Relaxed structures: CdZn3O4

One point defect at a time was put into CdZn3O4: O vacancy (site 5 of 8); O vacancy (site 8 of 8); Cd vacancy (site 2 of 2). The perfect cell has 32 atoms. Its lattice was held, and the atoms relaxed.

CdZn3O4 (Cm), relaxed in PBE:
{"group": "Cm", "cell": {"a": 12.36, "b": 3.352, "c": 11.729, "beta": 118.45}, "sites": [["Cd", "2a", 0.0018, 0, 0.3353], ["Cd", "2a", 0.2484, 0.5, 0.0394], ["O", "2a", 0.176, 0, 0.9039], ["O", "2a", 0.1893, 0.5, 0.1908], ["O", "2a", 0.1897, 0.5, 0.6749], ["O", "2a", 0.2043, 0, 0.4433], ["O", "2a", 0.4303, 0, 0.3985], ["O", "2a", 0.4366, 0, 0.8816], ["O", "2a", 0.4424, 0.5, 0.6393], ["O", "2a", 0.4511, 0.5, 0.1269], ["Zn", "2a", 0.0018, 0.5, 0.5906], ["Zn", "2a", 0.0045, 0.5, 0.0759], ["Zn", "2a", 0.2474, 0, 0.7836], ["Zn", "2a", 0.2477, 0, 0.3002], ["Zn", "2a", 0.2576, 0.5, 0.5487], ["Zn", "2a", 0.4931, 0.5, 0.8276]]}

A neutral O vacancy (site 5 of 8) in CdZn3O4 (Cm), 32-atom cell, relaxed in PBE:
31
Lattice="-6.1798 1.6758 0.0168 0 6.7031 0 -0.6209 -1.6758 -10.3116" pbc="T T T"
O -3.328 1.67 -9.325
O -3.273 5.032 -9.228
O -6.684 1.645 -9.044
O -6.685 5.051 -9.045
Zn -1.487 1.67 -8.548
Zn -1.517 5.025 -8.256
Zn -4.875 1.671 -8.07
Zn -4.894 5.034 -8.063
O -4.734 3.356 -6.94
O -4.758 6.701 -6.932
O -1.908 1.677 -6.592
Zn -2.906 -0.006 -6.105
Zn -2.863 3.396 -6.114
Zn -6.484 6.697 -5.786
Zn -6.295 3.349 -5.651
O -6.262 1.632 -4.614
O -6.285 5.063 -4.604
O -3.116 3.379 -4.142
O -3.086 6.677 -4.137
Cd -4.345 1.663 -3.502
Cd -4.388 5.044 -3.46
Zn -1.38 -0.012 -3.105
Zn -1.411 3.36 -3.097
O -1.257 1.671 -1.982
O -1.276 5.029 -1.958
O -4.831 1.668 -1.322
O -4.86 5.032 -1.282
Zn -5.793 3.332 -0.749
Zn -5.812 6.72 -0.746
Cd -2.815 1.642 -0.384
Cd -2.836 5.059 -0.367

A neutral O vacancy (site 8 of 8) in CdZn3O4 (Cm), 32-atom cell, relaxed in PBE:
31
Lattice="-6.1798 1.6758 0.0168 0 6.7031 0 -0.6209 -1.6758 -10.3116" pbc="T T T"
O -3.307 1.644 -9.316
O -3.315 5.056 -9.294
O -6.637 1.666 -9.074
O -6.665 5.036 -9.078
Zn -1.467 1.662 -8.539
Zn -1.479 5.04 -8.509
Zn -4.855 1.669 -8.066
Zn -4.875 5.037 -8.062
O -4.735 3.35 -6.926
O -4.761 6.708 -6.904
O -1.839 1.664 -6.561
O -1.855 5.045 -6.528
Zn -2.9 0.013 -6.048
Zn -2.872 3.345 -6.032
Zn -6.254 3.349 -5.609
Zn -6.272 6.747 -5.558
O -6.245 5.025 -4.525
O -3.194 3.272 -4.073
O -3.107 6.783 -4.072
Cd -4.751 1.666 -3.733
Cd -4.301 5.05 -3.42
Zn -1.385 0.016 -3.108
Zn -1.463 3.31 -3.092
O -1.25 1.658 -1.96
O -1.303 5.025 -1.992
O -4.87 1.664 -1.413
O -4.852 5.032 -1.274
Zn -5.776 3.331 -0.785
Zn -5.808 6.716 -0.801
Cd -2.893 1.665 -0.463
Cd -2.833 5.034 -0.367

A neutral Cd vacancy (site 2 of 2) in CdZn3O4 (Cm), 32-atom cell, spin-polarized, relaxed in PBE:
31
Lattice="-6.1798 1.6758 0.0168 0 6.7031 0 -0.6209 -1.6758 -10.3116" pbc="T T T"
O -3.329 1.638 -9.343
O -3.329 5.058 -9.344
O -6.672 1.684 -9.05
O -6.692 5.019 -9.055
Zn -1.509 1.666 -8.532
Zn -1.503 5.037 -8.542
Zn -4.864 1.665 -8.08
Zn -4.873 5.036 -8.087
O -4.757 3.354 -6.967
O -4.754 6.699 -6.94
O -1.902 1.685 -6.585
O -1.908 5.025 -6.598
Zn -2.909 0.018 -6.029
Zn -2.919 3.342 -6.048
Zn -6.265 3.334 -5.618
Zn -6.292 6.72 -5.622
O -6.308 1.675 -4.603
O -6.237 5.028 -4.556
O -3.104 3.416 -4.122
O -3.023 6.657 -4.089
Cd -4.338 5.06 -3.429
Zn -1.329 0.005 -3.09
Zn -1.449 3.322 -3.116
O -1.252 1.683 -1.97
O -1.294 5.009 -1.972
O -4.878 5.031 -1.277
O -4.95 1.668 -1.155
Zn -5.798 3.349 -0.771
Zn -5.822 6.702 -0.779
Cd -2.912 1.669 -0.531
Cd -2.85 5.024 -0.391
